Relaxed structures: CdZnTe2

In CdZnTe2, every Te atom was replaced by S or Se. Each began in the structure of CdZnTe2, and the atoms and the lattice relaxed within its symmetry.

CdZnTe2 (P-4m2), relaxed in PBEsol+U (VASP):
{"group": "P-4m2", "cell": {"a": 4.421, "c": 6.307}, "sites": [["Cd", "1b", 0.5, 0.5, 0], ["Te", "2g", 0, 0.5, 0.2714], ["Zn", "1d", 0, 0, 0.5]]}

CdZnTe2 (P-4m2), relaxed in AM05 (SIESTA):
{"group": "P-4m2", "cell": {"a": 4.486, "c": 6.389}, "sites": [["Cd", "1b", 0.5, 0.5, 0], ["Te", "2g", 0, 0.5, 0.2679], ["Zn", "1d", 0, 0, 0.5]]}

CdZnS2 (P-4m2), relaxed in PBEsol+U (VASP):
{"group": "P-4m2", "cell": {"a": 3.915, "c": 5.639}, "sites": [["Cd", "1b", 0.5, 0.5, 0], ["S", "2g", 0, 0.5, 0.2786], ["Zn", "1d", 0, 0, 0.5]]}

CdZnSe2 (P-4m2), relaxed in PBEsol+U (VASP):
{"group": "P-4m2", "cell": {"a": 4.112, "c": 5.901}, "sites": [["Cd", "1b", 0.5, 0.5, 0], ["Se", "2g", 0, 0.5, 0.2758], ["Zn", "1d", 0, 0, 0.5]]}

CdZnSe2 (P-4m2), relaxed in AM05 (SIESTA):
{"group": "P-4m2", "cell": {"a": 4.178, "c": 5.974}, "sites": [["Cd", "1b", 0.5, 0.5, 0], ["Se", "2g", 0, 0.5, 0.2713], ["Zn", "1d", 0, 0, 0.5]]}
